Trigonal CsHgAs3O6 from first principles

This crystal was modelled from CsCdN3O6 (R3) by replacing N by As, then replacing Cd by Hg.

Method
We optimised the atoms and lattice with plane-wave r2SCAN in VASP, keeping the symmetry. We then ran the hybrid PBE0@PBE (GPAW) on the result. For comparison we relaxed it with PBEsol (Quantum ESPRESSO) and the machine-learned potential MACE-MPA-0.

Computing times, on virtual CPUs of a shared AMD EPYC server
Method | k-points | One run
r2SCAN (VASP) | 4×4×4 | not given
r2SCAN (GPAW) | 4×4×4 | 6.1 min on 8 CPUs
PBEsol (Quantum ESPRESSO) | 4×4×4 | not given
r2SCAN+D3(BJ) (GPAW) | 4×4×4 | 7 min on 8 CPUs
PBE0@PBE (GPAW) | 2×2×2 | 61 s on 4 CPUs
MACE-MPA-0 | n/a | under 1 s on 1 CPU
One run is the wall time to compute the 11-atom cell from scratch, at fixed geometry with those k-points, plus any analysis of its bands, orbitals and charges, which differs between methods.

The PBE0@PBE k-mesh misses a band edge, which was reached by a step of 0.28 eV along the r2SCAN bands. Spin-orbit coupling is left out of the properties listed below, though the crystal holds Hg.

Structure
data_CsHgAs3O6
_symmetry_space_group_name_H-M 'R3'
_symmetry_Int_Tables_number 146
_cell_length_a 9.801
_cell_length_b 9.801
_cell_length_c 7.964
_cell_angle_alpha 90
_cell_angle_beta 90
_cell_angle_gamma 120
loop_
_atom_site_label
_atom_site_fract_x
_atom_site_fract_y
_atom_site_fract_z
As1 0.3721 0.1208 0.18
O1 0.0394 0.3434 0.3318
O2 0.2156 0.1461 0.1577
Hg1 0 0 0.9646
Cs1 0 0 0.4565

Hg has 3 As at 2.75 and 3 O at 2.42 Å.

Stability
At 0 K, PBEsol finds no imaginary vibration at the zone centre.

Properties
Property | r2SCAN | PBE0@PBE | PBEsol | MACE-MPA-0
Band gap (eV) | 1.90 | 3.47 | 1.47 | n/a
Formation energy (eV/atom) | −1.244 | n/a | −1.122 | −1.273
Volume per atom (Å³) | 20.08 | n/a | 20.03 | 21.52
Bulk modulus (GPa) | n/a | n/a | n/a | 23
Harmonic-mean electron mass (m_e) | 1.017 | n/a | 1.034 | n/a
Harmonic-mean hole mass (m_e) | 0.93 | n/a | 0.92 | n/a

In r2SCAN the gap is indirect.